Computed properties of HfZrV2O8 (P422)

HfZrV2O8 was modelled from HfZrTi2O8 (P222; itself made from ZrO2 by substitution) by replacing Ti by V.

How was it computed?
Structure relaxed by PBEsol in the program VASP. Relaxed separately: the machine-learned potential PET-OMat-S.

Computing times, on virtual CPUs of a shared server
Method | k-points | One run
PBEsol (VASP) | 6×6×6 | 4.3 min on 2 CPUs
PET-OMat-S | n/a | under 1 s on 1 CPU
One run is the wall time to compute the 12-atom cell from scratch, at fixed geometry with those k-points, plus any analysis of its bands, orbitals and charges, which differs between methods.

A machine-learned potential finds that this structure, once disturbed, distorts and gains at least 43 meV per atom. The density of states is a broadened average over interpolated bands, and can be 20% or more from the value at the Fermi level itself. PBEsol often misses the gap of magnetic compounds like this one. Bulk HfZrV2O8 was computed with parallel spins. At its relaxed geometry under PBEsol, one antiparallel start ends within 15 meV per magnetic atom, so the true order is left open.

Where are the atoms?
data_HfZrV2O8
_symmetry_space_group_name_H-M 'P422'
_symmetry_Int_Tables_number 89
_cell_length_a 5.049
_cell_length_b 5.049
_cell_length_c 4.807
_cell_angle_alpha 90
_cell_angle_beta 90
_cell_angle_gamma 90
loop_
_atom_site_label
_atom_site_fract_x
_atom_site_fract_y
_atom_site_fract_z
O1 0.1863 0.3106 0.2569
V1 0 0.5 0
Zr1 0.5 0.5 0.5
Hf1 0 0 0.5

What is known of its stability?
At 0 K, PET-OMat-S finds it unstable, with imaginary vibration at the zone centre (down to 104i cm⁻¹).

What does the calculation predict?
Property | PBEsol | PET-OMat-S
Formation energy (eV/atom) | −2.972 | n/a
Spin moment per atom (μB) | 0.17 | n/a
Volume per atom (Å³) | 10.21 | 10.64
Density of states within 0.4 eV of E_F (states/eV per atom) | 0.30 | n/a

It has no band gap in PBEsol, and the states at the Fermi level are mainly V d.